Relaxed structures: ZrPdAs

One point defect at a time was put into ZrPdAs: Zr vacancy (site 1 of 2); Zr vacancy (site 2 of 2); Pd-on-Zr antisite (site 2 of 2). The perfect cell has 36 atoms. Its lattice was held, and the atoms relaxed.

ZrPdAs (P63/mmc), relaxed in r2SCAN:
{"group": "P6_3/mmc", "cell": {"a": 4.173, "c": 14.287}, "sites": [["As", "4f", "1/3", "2/3", 0.6093], ["Pd", "4f", "1/3", "2/3", 0.1505], ["Zr", "2a", 0, 0, 0], ["Zr", "2b", 0, 0, 0.25]]}

ZrPdAs (P63/mmc), relaxed in PBEsol:
{"group": "P6_3/mmc", "cell": {"a": 4.185, "c": 13.7}, "sites": [["As", "4f", "1/3", "2/3", 0.1126], ["Pd", "4f", "1/3", "2/3", 0.6458], ["Zr", "2a", 0, 0, 0], ["Zr", "2b", 0, 0, 0.25]]}

ZrPdAs (P63/mmc), relaxed in r2SCAN+D3(BJ)-ATM:
{"group": "P6_3/mmc", "cell": {"a": 4.168, "c": 14.158}, "sites": [["As", "4f", "1/3", "2/3", 0.6098], ["Pd", "4f", "1/3", "2/3", 0.1497], ["Zr", "2a", 0, 0, 0], ["Zr", "2b", 0, 0, 0.25]]}

A neutral Zr vacancy (site 1 of 2) in ZrPdAs (P63/mmc), 36-atom cell, relaxed in r2SCAN:
{"group": "P-31m", "cell": {"a": 7.228, "c": 14.287}, "sites": [["As", "6k", 0, 0.3303, 0.8941], ["As", "6k", 0, 0.3357, 0.6093], ["Pd", "6k", 0, 0.3294, 0.352], ["Pd", "6k", 0, 0.3379, 0.1521], ["Zr", "1b", 0, 0, 0.5], ["Zr", "2c", "1/3", "2/3", 0], ["Zr", "2d", "1/3", "2/3", 0.5], ["Zr", "2e", 0, 0, 0.2383], ["Zr", "4h", "1/3", "2/3", 0.2452]]}

A neutral Zr vacancy (site 1 of 2) in ZrPdAs (P63/mmc), 36-atom cell, relaxed in PBEsol:
{"group": "P-31m", "cell": {"a": 7.249, "c": 13.7}, "sites": [["As", "6k", 0, 0.3299, 0.8939], ["As", "6k", 0, 0.3351, 0.6129], ["Pd", "6k", 0, 0.3301, 0.3544], ["Pd", "6k", 0, 0.3371, 0.1469], ["Zr", "1b", 0, 0, 0.5], ["Zr", "2c", "1/3", "2/3", 0], ["Zr", "2d", "1/3", "2/3", 0.5], ["Zr", "2e", 0, 0, 0.2385], ["Zr", "4h", "1/3", "2/3", 0.2464]]}

A neutral Zr vacancy (site 1 of 2) in ZrPdAs (P63/mmc), 36-atom cell, relaxed in r2SCAN+D3(BJ)-ATM:
{"group": "P-31m", "cell": {"a": 7.219, "c": 14.158}, "sites": [["As", "6k", 0, 0.3298, 0.8943], ["As", "6k", 0, 0.3356, 0.6098], ["Pd", "6k", 0, 0.3295, 0.3524], ["Pd", "6k", 0, 0.3378, 0.151], ["Zr", "1b", 0, 0, 0.5], ["Zr", "2c", "1/3", "2/3", 0], ["Zr", "2d", "1/3", "2/3", 0.5], ["Zr", "2e", 0, 0, 0.2383], ["Zr", "4h", "1/3", "2/3", 0.2452]]}

A neutral Zr vacancy (site 2 of 2) in ZrPdAs (P63/mmc), 36-atom cell, relaxed in r2SCAN:
{"group": "P-62m", "cell": {"a": 7.228, "c": 14.287}, "sites": [["As", "6i", 0, 0.3319, 0.3553], ["As", "6i", 0, 0.664, 0.1349], ["Pd", "6i", 0, 0.3308, 0.104], ["Pd", "6i", 0, 0.6663, 0.4007], ["Zr", "1b", 0, 0, 0.5], ["Zr", "2c", "1/3", "2/3", 0], ["Zr", "2d", "1/3", "2/3", 0.5], ["Zr", "2e", 0, 0, 0.2429], ["Zr", "4h", "1/3", "2/3", 0.2474]]}

A neutral Zr vacancy (site 2 of 2) in ZrPdAs (P63/mmc), 36-atom cell, relaxed in PBEsol:
{"group": "P-62m", "cell": {"a": 7.249, "c": 13.7}, "sites": [["As", "6i", 0, 0.3354, 0.3675], ["As", "6i", 0, 0.6669, 0.1406], ["Pd", "6i", 0, 0.3324, 0.1041], ["Pd", "6i", 0, 0.6697, 0.3928], ["Zr", "1a", 0, 0, 0], ["Zr", "2c", "1/3", "2/3", 0], ["Zr", "2d", "1/3", "2/3", 0.5], ["Zr", "2e", 0, 0, 0.2567], ["Zr", "4h", "1/3", "2/3", 0.2528]]}

A neutral Zr vacancy (site 2 of 2) in ZrPdAs (P63/mmc), 36-atom cell, relaxed in r2SCAN+D3(BJ)-ATM:
{"group": "P-62m", "cell": {"a": 7.219, "c": 14.158}, "sites": [["As", "6i", 0, 0.3321, 0.3559], ["As", "6i", 0, 0.6637, 0.1345], ["Pd", "6i", 0, 0.33, 0.1043], ["Pd", "6i", 0, 0.6665, 0.3998], ["Zr", "1b", 0, 0, 0.5], ["Zr", "2c", "1/3", "2/3", 0], ["Zr", "2d", "1/3", "2/3", 0.5], ["Zr", "2e", 0, 0, 0.2428], ["Zr", "4h", "1/3", "2/3", 0.2473]]}

A neutral Pd-on-Zr antisite (site 2 of 2) in ZrPdAs (P63/mmc), 36-atom cell, relaxed in r2SCAN:
{"group": "P-62m", "cell": {"a": 7.228, "c": 14.287}, "sites": [["As", "6i", 0, 0.3321, 0.357], ["As", "6i", 0, 0.6639, 0.138], ["Pd", "1a", 0, 0, 0], ["Pd", "6i", 0, 0.3332, 0.1044], ["Pd", "6i", 0, 0.6666, 0.4002], ["Zr", "1b", 0, 0, 0.5], ["Zr", "2c", "1/3", "2/3", 0], ["Zr", "2d", "1/3", "2/3", 0.5], ["Zr", "2e", 0, 0, 0.2427], ["Zr", "4h", "1/3", "2/3", 0.2493]]}

A neutral Pd-on-Zr antisite (site 2 of 2) in ZrPdAs (P63/mmc), 36-atom cell, relaxed in PBEsol:
{"group": "P-62m", "cell": {"a": 7.249, "c": 13.7}, "sites": [["As", "6i", 0, 0.3352, 0.3646], ["As", "6i", 0, 0.6664, 0.1389], ["Pd", "1b", 0, 0, 0.5], ["Pd", "6i", 0, 0.3317, 0.1045], ["Pd", "6i", 0, 0.6673, 0.3927], ["Zr", "1a", 0, 0, 0], ["Zr", "2c", "1/3", "2/3", 0], ["Zr", "2d", "1/3", "2/3", 0.5], ["Zr", "2e", 0, 0, 0.2574], ["Zr", "4h", "1/3", "2/3", 0.2507]]}

A neutral Pd-on-Zr antisite (site 2 of 2) in ZrPdAs (P63/mmc), 36-atom cell, relaxed in r2SCAN+D3(BJ)-ATM:
{"group": "P-62m", "cell": {"a": 7.219, "c": 14.158}, "sites": [["As", "6i", 0, 0.3324, 0.3576], ["As", "6i", 0, 0.664, 0.1376], ["Pd", "1a", 0, 0, 0], ["Pd", "6i", 0, 0.3329, 0.1049], ["Pd", "6i", 0, 0.667, 0.3993], ["Zr", "1b", 0, 0, 0.5], ["Zr", "2c", "1/3", "2/3", 0], ["Zr", "2d", "1/3", "2/3", 0.5], ["Zr", "2e", 0, 0, 0.2426], ["Zr", "4h", "1/3", "2/3", 0.2491]]}
